Trigonal Au9Ag2CuIn3 from first principles

The starting structure is that of Au3In2 (P-3m1), with 1/3 of the In replaced by Ag and 1/6 of the In replaced by Cu in one ordered arrangement.

PBE: plane-wave DFT (Quantum ESPRESSO), gave the structure
MACE-MPA-0: machine-learned potential, relaxed for itself
rev-vdW-DF2: plane-wave DFT (VASP), relaxed for itself

Computing times, on virtual CPUs of a shared server
Method | k-points | One run
PBE (Quantum ESPRESSO) | 7×7×2 | 9.9 min on 8 CPUs
rev-vdW-DF2 (VASP) | 7×7×2 | not given
r2SCAN (GPAW) | 7×7×2 | not given
MACE-MPA-0 | n/a | under 1 s on 1 CPU
One run is the wall time to compute the 15-atom cell from scratch, at fixed geometry with those k-points, plus any analysis of its bands, orbitals and charges, which differs between methods.

A machine-learned potential finds that this structure, once disturbed, distorts and gains at least 60 meV per atom. The density of states is a broadened average over interpolated bands, and can be 20% or more from the value at the Fermi level itself. The k-mesh alone can make changes of about 3% in the density of states, so its trend here is hardly resolved.

Property | Method and value
Formation energy (eV/atom) | PBE gives −0.028, MACE-MPA-0 gives −0.029, rev-vdW-DF2 gives 0.003
Volume per atom (Å³) | PBE gives 20.70, MACE-MPA-0 gives 21.02, rev-vdW-DF2 gives 20.22
Density of states within 0.4 eV of E_F (states/eV per atom) | PBE gives 0.33, rev-vdW-DF2 gives 0.32

It has no band gap in PBE.

At 0 K, MACE-MPA-0 finds a vibration that is very soft or unstable.

Trigonal, P3m1 (No. 156), with a = 4.597 Å, c = 16.967 Å
Cu 1b (1/3, 2/3, 0.5582)
Ag 1c (2/3, 1/3, 0.4491), 1c (2/3, 1/3, 0.7746)
In 1c (2/3, 1/3, 0.1116), 1b (1/3, 2/3, 0.2309), 1b (1/3, 2/3, 0.8761)
Au 1c (2/3, 1/3, 0.2788), 1b (1/3, 2/3, 0.0615), 1a (0, 0, 0.9991), 1c (2/3, 1/3, 0.6075), 1b (1/3, 2/3, 0.4055), 1a (0, 0, 0.3486), 1c (2/3, 1/3, 0.9377), 1b (1/3, 2/3, 0.7122), 1a (0, 0, 0.6487)